Tetragonal BaSrSnS4 from first principles

This crystal was derived from BaSrZrS4 (I4mm) by replacing Zr by Sn.

Method
VASP relaxed the cell in HSE06, with PBE PAW potentials (S, Sr_sv, Sn_d, Ba_sv_GW), a 520 eV cutoff, Gaussian smearing of 0.02 eV, 25% exact exchange screened at 0.2 1/Å, and energies, forces and stresses corrected to twice the k-points along each axis by r2SCAN's change. That geometry also served for GLLB-SC (GPAW). A copy was also relaxed with r2SCAN (VASP) and the machine-learned potential SevenNet-l3i5.

Computing times, on virtual CPUs of a shared Intel Xeon server
Method | k-points | One run
HSE06 (VASP) | 3×3×3 | not given
r2SCAN (VASP) | 6×6×6 | not given
GLLB-SC (GPAW) | 6×6×6 | 4.3 min on 2 CPUs
TASK (GPAW) | 6×6×6 | 11 min on 2 CPUs
B3PW91 (VASP) | 3×3×3 | not given
SevenNet-l3i5 | n/a | under 1 s on 1 CPU
One run is the wall time to compute the 7-atom cell from scratch, at fixed geometry with those k-points, plus any analysis of its bands, orbitals and charges, which differs between methods. Semilocal runs correct the energies, forces and stresses of HSE06 (VASP) for a coarse k-mesh, and a single run's time leaves them out.

A machine-learned potential finds that this structure, once disturbed, distorts and gains at least 43 meV per atom. The formation energy's elemental references include the S8 molecule. The HSE06 k-mesh is coarse, which can put its gap about 0.05 eV off.

Structure
The crystal is tetragonal, I4mm (No. 107), with a = 4.985 Å, c = 15.150 Å. Its sites are S 2a (0, 0, 0.5272), 2a (0, 0, 0.1973), 4b (0, 1/2, 0.3496); Sr 2a (0, 0, 0.7220); Sn 2a (0, 0, 0.3638); Ba 2a (0, 0, 0.9984). Sn has 6 S at 2.48 to 2.52 Å.

Properties
Property | HSE06 | r2SCAN | SevenNet-l3i5 | GLLB-SC
Band gap (eV) | 1.18 | 0.62 | n/a | 1.35
Formation energy (eV/atom) | −1.390 | −1.523 | −1.285 | n/a
Volume per atom (Å³) | 26.89 | 27.06 | 27.79 | n/a
Harmonic-mean electron mass (m_e) | n/a | 0.444 | n/a | 0.495
Harmonic-mean hole mass (m_e) | n/a | 0.93 | n/a | 1.11

In HSE06 the gap is indirect; the conduction edge is mainly Sn s and S p. LDA in the program ABINIT disagrees on the band gap, giving 0.25 eV.

Stability
At 0 K, SevenNet-l3i5 finds it unstable, with imaginary vibration at the zone centre (down to 49i cm⁻¹).